Relaxed structures: Ti2Ta2Ge3Si5

One point defect at a time was put into Ti2Ta2Ge3Si5: Si vacancy (next to 1 Ge, 4 Si, 3 Ta and 2 Ti); Ti vacancy (next to 4 Ge, 6 Si and 4 Ta). The perfect cell has 24 atoms. Its lattice was held, and the atoms relaxed.

A neutral Si vacancy (next to 1 Ge, 4 Si, 3 Ta and 2 Ti) in Ti2Ta2Ge3Si5 (C2), 24-atom cell, relaxed in r2SCAN:
23
Lattice="4.343 -4.2159 4.8573 4.343 4.2159 4.8573 -4.3445 -4.2159 4.8586" pbc="T T T"
Ti 0.031 -0.012 2.436
Si 2.179 -0.765 3.64
Ta 2.199 2.072 3.599
Ta -2.167 -2.149 3.723
Ti -0.051 -4.198 4.85
Ge 4.292 -2.95 4.892
Si 0.007 -1.289 4.852
Ti 4.332 0.031 4.866
Si 4.316 2.888 4.865
Si -2.174 -3.497 6.088
Ta 2.155 -1.988 6.067
Si 2.171 0.822 6.08
Ge 0.07 -5.552 7.247
Ge 0.038 -2.888 7.251
Ge 4.343 -1.302 7.285
Ti 0.004 -0.013 7.28
Ge 4.313 1.423 7.281
Si 2.17 -3.576 8.387
Si 2.114 -0.761 8.544
Si 6.507 0.639 8.612
Ge 4.362 -2.85 9.715
Si 2.195 -4.947 10.909
Ta 2.155 -2.12 10.926

A neutral Si vacancy (next to 1 Ge, 4 Si, 3 Ta and 2 Ti) in Ti2Ta2Ge3Si5 (C2), 24-atom cell, relaxed in PBEsol:
23
Lattice="4.3368 -4.1794 4.8391 4.3368 4.1794 4.8391 -4.34 -4.1794 4.842" pbc="T T T"
Ti 0.024 -0.011 2.425
Si 2.18 -0.752 3.623
Ta 2.19 2.056 3.59
Ta -2.162 -2.13 3.708
Ti -0.048 -4.161 4.834
Si 0.008 -1.293 4.835
Ti 4.326 0.028 4.848
Ge 4.292 -2.898 4.867
Si 4.298 2.855 4.861
Ta 2.152 -1.98 6.046
Si -2.173 -3.479 6.067
Si 2.168 0.817 6.058
Ge 0.085 -5.508 7.205
Ge 0.029 -2.843 7.232
Ge 4.334 -1.303 7.259
Ti 0.002 -0.01 7.255
Ge 4.316 1.409 7.263
Si 2.162 -3.555 8.354
Si 2.108 -0.749 8.513
Si 6.499 0.625 8.582
Ge 4.346 -2.823 9.67
Si 2.19 -4.892 10.872
Ta 2.152 -2.101 10.888

A neutral Ti vacancy (next to 4 Ge, 6 Si and 4 Ta) in Ti2Ta2Ge3Si5 (C2), 24-atom cell, relaxed in r2SCAN:
23
Lattice="4.343 -4.2159 4.8573 4.343 4.2159 4.8573 -4.3445 -4.2159 4.8586" pbc="T T T"
Ti 0 -0.013 2.429
Ta -2.137 -2.076 3.698
Si 2.165 -0.751 3.66
Ta 2.162 2.094 3.697
Si 0.032 -1.333 4.844
Ti 4.342 0.011 4.871
Si 4.31 2.883 4.871
Ta 2.18 -2.122 6.019
Si 2.177 -4.967 6.055
Si -2.153 -3.463 6.079
Si 2.137 0.646 6.178
Ge -0.001 -5.511 7.287
Ge -0.001 -2.837 7.287
Ge 4.343 -1.348 7.286
Ge 4.343 1.364 7.286
Si 2.11 -0.664 8.438
Si 6.549 0.646 8.395
Si 2.15 -3.463 8.494
Ge 0.014 -7.146 9.679
Ti 4.343 0.011 9.701
Ge 4.327 -2.93 9.752
Ta 2.134 -2.076 10.876
Si 2.23 -4.88 10.993

A neutral Ti vacancy (next to 4 Ge, 6 Si and 4 Ta) in Ti2Ta2Ge3Si5 (C2), 24-atom cell, relaxed in PBEsol:
23
Lattice="4.3368 -4.1794 4.8391 4.3368 4.1794 4.8391 -4.34 -4.1794 4.842" pbc="T T T"
Ti -0.001 -0.013 2.42
Si 2.164 -0.736 3.647
Ta -2.134 -2.056 3.684
Ta 2.156 2.072 3.683
Si 0.033 -1.338 4.825
Ti 4.336 0.011 4.853
Si 4.302 2.841 4.854
Si 2.171 -4.916 6.033
Ta 2.179 -2.107 5.997
Si -2.15 -3.443 6.059
Si 2.129 0.641 6.15
Ge -0.002 -5.478 7.261
Ge -0.002 -2.791 7.261
Ge 4.336 -1.341 7.259
Ge 4.336 1.355 7.259
Si 2.101 -0.659 8.41
Si 6.543 0.641 8.369
Si 2.145 -3.443 8.463
Ge 0.015 -7.067 9.648
Ge 4.317 -2.888 9.713
Ti 4.336 0.011 9.666
Ta 2.129 -2.056 10.838
Si 2.231 -4.838 10.951
